Relaxed structures: Ta3Nb2VC3

In Ta3Nb2VC3, one Nb atom in 8 (site 1 of 2) was replaced by Sc, Ti or Hf. All runs used one cell of 36 atoms, in which the atoms and the lattice relaxed.

Ta3Nb2VC3 (P3m1), relaxed in PBEsol:
{"group": "P3m1", "cell": {"a": 3.072, "c": 14.555}, "sites": [["C", "1a", 0, 0, 0.0093], ["C", "1a", 0, 0, 0.327], ["C", "1a", 0, 0, 0.6682], ["Nb", "1b", "1/3", "2/3", 0.7541], ["Nb", "1c", "2/3", "1/3", 0.5822], ["Ta", "1b", "1/3", "2/3", 0.4131], ["Ta", "1c", "2/3", "1/3", 0.2409], ["Ta", "1c", "2/3", "1/3", 0.9232], ["V", "1b", "1/3", "2/3", 0.0821]]}

Sc substituting for Nb (site 1 of 2) in Ta3Nb2VC3 (P3m1), 1 in 8, relaxed in PBEsol:
{"group": "P3m1", "cell": {"a": 6.147, "c": 14.591}, "sites": [["C", "1c", "2/3", "1/3", 0.0093], ["C", "1c", "2/3", "1/3", 0.3256], ["C", "1c", "2/3", "1/3", 0.6687], ["C", "3d", 0.1667, 0.3333, 0.0093], ["C", "3d", 0.1667, 0.3335, 0.3263], ["C", "3d", 0.1694, 0.3389, 0.6698], ["Nb", "1b", "1/3", "2/3", 0.7563], ["Nb", "3d", 0.3316, 0.1658, 0.7543], ["Nb", "3d", 0.5, 0.0001, 0.5835], ["Sc", "1a", 0, 0, 0.5786], ["Ta", "1a", 0, 0, 0.2403], ["Ta", "1a", 0, 0, 0.9237], ["Ta", "1b", "1/3", "2/3", 0.4144], ["Ta", "3d", 0.0008, 0.5004, 0.2406], ["Ta", "3d", 0.3353, 0.1677, 0.4113], ["Ta", "3d", 0.5001, 0.0002, 0.9234], ["V", "1b", "1/3", "2/3", 0.0817], ["V", "3d", 0.3333, 0.1666, 0.0821]]}

Ti substituting for Nb (site 1 of 2) in Ta3Nb2VC3 (P3m1), 1 in 8, relaxed in PBEsol:
{"group": "P3m1", "cell": {"a": 6.134, "c": 14.543}, "sites": [["C", "1c", "2/3", "1/3", 0.0091], ["C", "1c", "2/3", "1/3", 0.3279], ["C", "1c", "2/3", "1/3", 0.6677], ["C", "3d", 0.1658, 0.3316, 0.667], ["C", "3d", 0.1666, 0.3331, 0.3274], ["C", "3d", 0.1667, 0.3334, 0.0092], ["Nb", "1b", "1/3", "2/3", 0.7537], ["Nb", "3d", 0.0001, 0.5001, 0.582], ["Nb", "3d", 0.3325, 0.1662, 0.7536], ["Ta", "1a", 0, 0, 0.241], ["Ta", "1a", 0, 0, 0.923], ["Ta", "1b", "1/3", "2/3", 0.4136], ["Ta", "3d", 0.3324, 0.1662, 0.4139], ["Ta", "3d", 0.5, 0, 0.9227], ["Ta", "3d", 0.5001, 0.0003, 0.2413], ["Ti", "1a", 0, 0, 0.5841], ["V", "1b", "1/3", "2/3", 0.0821], ["V", "3d", 0.3334, 0.1667, 0.0823]]}

Hf substituting for Nb (site 1 of 2) in Ta3Nb2VC3 (P3m1), 1 in 8, relaxed in PBEsol:
{"group": "P3m1", "cell": {"a": 6.152, "c": 14.59}, "sites": [["C", "1c", "2/3", "1/3", 0.0093], ["C", "1c", "2/3", "1/3", 0.3257], ["C", "1c", "2/3", "1/3", 0.6688], ["C", "3d", 0.1667, 0.3333, 0.0094], ["C", "3d", 0.1667, 0.3334, 0.3263], ["C", "3d", 0.1684, 0.3367, 0.6696], ["Hf", "1a", 0, 0, 0.5789], ["Nb", "1b", "1/3", "2/3", 0.7554], ["Nb", "3d", 0.3328, 0.1664, 0.7548], ["Nb", "3d", 0.5003, 0.0006, 0.5832], ["Ta", "1a", 0, 0, 0.2404], ["Ta", "1a", 0, 0, 0.9237], ["Ta", "1b", "1/3", "2/3", 0.4139], ["Ta", "3d", 0.0007, 0.5003, 0.2404], ["Ta", "3d", 0.3349, 0.1675, 0.4113], ["Ta", "3d", 0.5001, 0.0001, 0.9235], ["V", "1b", "1/3", "2/3", 0.0819], ["V", "3d", 0.3334, 0.1667, 0.0821]]}
